Relaxed structures: Ba2SiSe4

In Ba2SiSe4, one Si atom in 4 was replaced by B, Al or Ga. All runs used one cell of 28 atoms, in which the atoms and the lattice relaxed.

Ba2SiSe4 (Ama2), relaxed in r2SCAN (VASP):
{"group": "Ama2", "cell": {"a": 10.608, "b": 11.026, "c": 7.732}, "sites": [["Ba", "4a", 0, 0, 0.004], ["Ba", "4b", 0.25, 0.3163, 0.0617], ["Se", "4b", 0.25, 0.0819, 0.762], ["Se", "4b", 0.25, 0.4084, 0.6796], ["Se", "8c", 0.0722, 0.211, 0.3788], ["Si", "4b", 0.25, 0.2241, 0.5444]]}

Ba2SiSe4 (Ama2), relaxed in PBEsol (VASP):
{"group": "Ama2", "cell": {"a": 10.453, "b": 10.826, "c": 7.642}, "sites": [["Ba", "4a", 0, 0, 0.0028], ["Ba", "4b", 0.25, 0.314, 0.0624], ["Se", "4b", 0.25, 0.0799, 0.7652], ["Se", "4b", 0.25, 0.4122, 0.6826], ["Se", "8c", 0.0687, 0.2108, 0.3763], ["Si", "4b", 0.25, 0.2245, 0.5438]]}

B substituting for Si in Ba2SiSe4 (Ama2), 1 in 4, spin-polarized, relaxed in r2SCAN (VASP):
28
Lattice="0 -0.0076 -7.6487 -10.5688 0 0 0 11.0393 0.0107" pbc="T T T"
Ba -10.553 11.004 -7.606
Ba -5.3 11.004 -7.606
Se -9.811 3.222 -6.697
Se -6.043 3.222 -6.697
Se -4.535 7.79 -6.729
Se -0.749 7.79 -6.729
Se -2.642 0.874 -5.834
Se -7.927 10.101 -5.753
Se -2.642 4.468 -5.197
Se -7.927 6.788 -4.995
Ba -7.927 1.95 -4.289
Ba -2.642 8.976 -4.295
Si -2.642 2.437 -4.154
B -7.927 8.771 -4.172
Ba -10.55 5.486 -3.894
Ba -5.303 5.486 -3.894
Se -9.663 8.737 -3.041
Se -6.19 8.737 -3.041
Se -4.535 2.288 -2.888
Se -0.749 2.288 -2.888
Se -7.927 4.614 -2.012
Se -2.642 6.402 -2.044
Se -2.642 10.002 -1.353
Se -7.927 1.006 -1.327
Ba -2.642 3.473 -0.485
Ba -7.927 7.548 -0.441
Si -7.927 3.064 -0.324
Si -2.642 7.952 -0.35

B substituting for Si in Ba2SiSe4 (Ama2), 1 in 4, spin-polarized, relaxed in PBEsol (VASP):
28
Lattice="0 -0.0172 -7.566 -10.376 0 0 0 10.8479 0.0246" pbc="T T T"
Ba -10.347 10.788 -7.499
Ba -5.217 10.788 -7.499
Se -9.674 3.151 -6.62
Se -5.89 3.151 -6.62
Se -4.495 7.638 -6.601
Se -0.693 7.638 -6.601
Se -2.594 0.837 -5.795
Se -7.782 9.923 -5.671
Se -2.594 4.437 -5.174
Se -7.782 6.685 -4.977
Ba -7.782 1.936 -4.258
Ba -2.594 8.809 -4.221
Si -2.594 2.407 -4.113
B -7.782 8.575 -4.096
Ba -10.357 5.403 -3.838
Ba -5.207 5.403 -3.838
Se -9.526 8.603 -2.959
Se -6.039 8.603 -2.959
Se -4.494 2.253 -2.848
Se -0.694 2.253 -2.848
Se -7.782 4.547 -2.029
Se -2.594 6.26 -2.021
Se -7.782 0.944 -1.352
Se -2.594 9.853 -1.324
Ba -2.594 3.371 -0.485
Ba -7.782 7.42 -0.463
Si -7.782 2.998 -0.33
Si -2.594 7.8 -0.311

Al substituting for Si in Ba2SiSe4 (Ama2), 1 in 4, relaxed in r2SCAN (VASP):
28
Lattice="0 0.041 -7.7645 -10.5842 0 0 0 11.0208 -0.0584" pbc="T T T"
Se -9.828 3.197 -6.973
Se -6.048 3.197 -6.973
Se -4.523 7.869 -6.747
Se -0.77 7.869 -6.747
Se -2.646 0.938 -5.993
Se -7.938 10.197 -5.975
Se -2.646 4.559 -5.373
Se -7.938 6.453 -5.275
Ba -7.938 2.149 -4.483
Si -2.646 2.523 -4.333
Ba -2.646 9.138 -4.309
Al -7.938 8.605 -4.19
Ba -5.255 5.601 -3.916
Ba -0.037 5.601 -3.916
Se -4.529 2.36 -3.052
Se -0.763 2.36 -3.052
Se -9.908 8.699 -2.822
Se -5.968 8.699 -2.822
Se -7.938 4.633 -2.119
Se -2.646 6.405 -1.971
Se -7.938 1.009 -1.562
Se -2.646 9.991 -1.316
Si -7.938 3.025 -0.485
Ba -2.646 3.395 -0.548
Ba -7.938 7.481 -0.442
Si -2.646 7.956 -0.278
Ba -10.496 10.952 -0.11
Ba -5.38 10.952 -0.11

Al substituting for Si in Ba2SiSe4 (Ama2), 1 in 4, relaxed in PBEsol (VASP):
28
Lattice="0 0.0266 -7.6573 -10.4666 0 0 0 10.7761 -0.0385" pbc="T T T"
Se -9.752 3.125 -6.864
Se -5.948 3.125 -6.864
Se -4.508 7.68 -6.61
Se -0.726 7.68 -6.61
Se -2.617 0.88 -5.943
Se -7.85 9.97 -5.895
Se -2.617 4.497 -5.325
Se -7.85 6.248 -5.197
Ba -7.85 2.134 -4.434
Si -2.617 2.46 -4.27
Ba -2.617 8.909 -4.223
Al -7.85 8.393 -4.084
Ba -5.185 5.472 -3.852
Ba -0.048 5.472 -3.852
Se -4.513 2.291 -2.993
Se -0.72 2.291 -2.993
Se -9.835 8.502 -2.731
Se -5.865 8.502 -2.731
Se -7.85 4.549 -2.132
Se -2.617 6.254 -1.959
Se -7.85 0.932 -1.575
Se -2.617 9.826 -1.287
Ba -2.617 3.287 -0.55
Si -7.85 2.946 -0.478
Ba -7.85 7.324 -0.416
Si -2.617 7.787 -0.242
Ba -10.377 10.715 -0.086
Ba -5.323 10.715 -0.086

Ga substituting for Si in Ba2SiSe4 (Ama2), 1 in 4, relaxed in r2SCAN (VASP):
28
Lattice="0 0.0305 -7.7509 -10.6184 0 0 0 10.9932 -0.0436" pbc="T T T"
Se -9.856 3.189 -6.925
Se -6.072 3.189 -6.925
Se -4.536 7.84 -6.75
Se -0.773 7.84 -6.75
Se -2.655 0.929 -5.966
Se -7.964 10.166 -5.986
Se -2.655 4.542 -5.332
Se -7.964 6.394 -5.304
Ba -7.964 2.119 -4.45
Si -2.655 2.504 -4.295
Ba -2.655 9.081 -4.307
Ga -7.964 8.555 -4.178
Ba -5.286 5.568 -3.913
Ba -0.023 5.568 -3.913
Se -4.541 2.344 -3.017
Se -0.768 2.344 -3.017
Se -9.96 8.673 -2.816
Se -5.967 8.673 -2.816
Se -7.964 4.617 -2.101
Se -2.655 6.393 -1.985
Se -7.964 1.006 -1.521
Se -2.655 9.975 -1.325
Ba -2.655 3.409 -0.526
Ba -7.964 7.493 -0.456
Si -7.964 3.025 -0.447
Si -2.655 7.939 -0.288
Ba -10.552 10.947 -0.097
Ba -5.375 10.947 -0.097

Ga substituting for Si in Ba2SiSe4 (Ama2), 1 in 4, relaxed in PBEsol (VASP):
28
Lattice="0 0.0264 -7.6551 -10.4589 0 0 0 10.7774 -0.0382" pbc="T T T"
Se -9.746 3.132 -6.825
Se -5.942 3.132 -6.825
Se -4.507 7.677 -6.64
Se -0.722 7.677 -6.64
Se -2.615 0.883 -5.921
Se -7.844 9.974 -5.917
Se -2.615 4.495 -5.295
Se -7.844 6.225 -5.255
Ba -7.844 2.112 -4.405
Si -2.615 2.456 -4.241
Ba -2.615 8.88 -4.249
Ga -7.844 8.372 -4.099
Ba -5.204 5.46 -3.859
Ba -0.026 5.46 -3.859
Se -4.511 2.292 -2.965
Se -0.718 2.292 -2.965
Se -9.85 8.504 -2.749
Se -5.839 8.504 -2.749
Se -7.844 4.549 -2.106
Se -2.615 6.251 -1.984
Se -7.844 0.942 -1.535
Se -2.615 9.824 -1.319
Ba -2.615 3.312 -0.53
Si -7.844 2.959 -0.441
Ba -7.844 7.362 -0.449
Si -2.615 7.787 -0.27
Ba -10.391 10.736 -0.079
Ba -5.298 10.736 -0.079
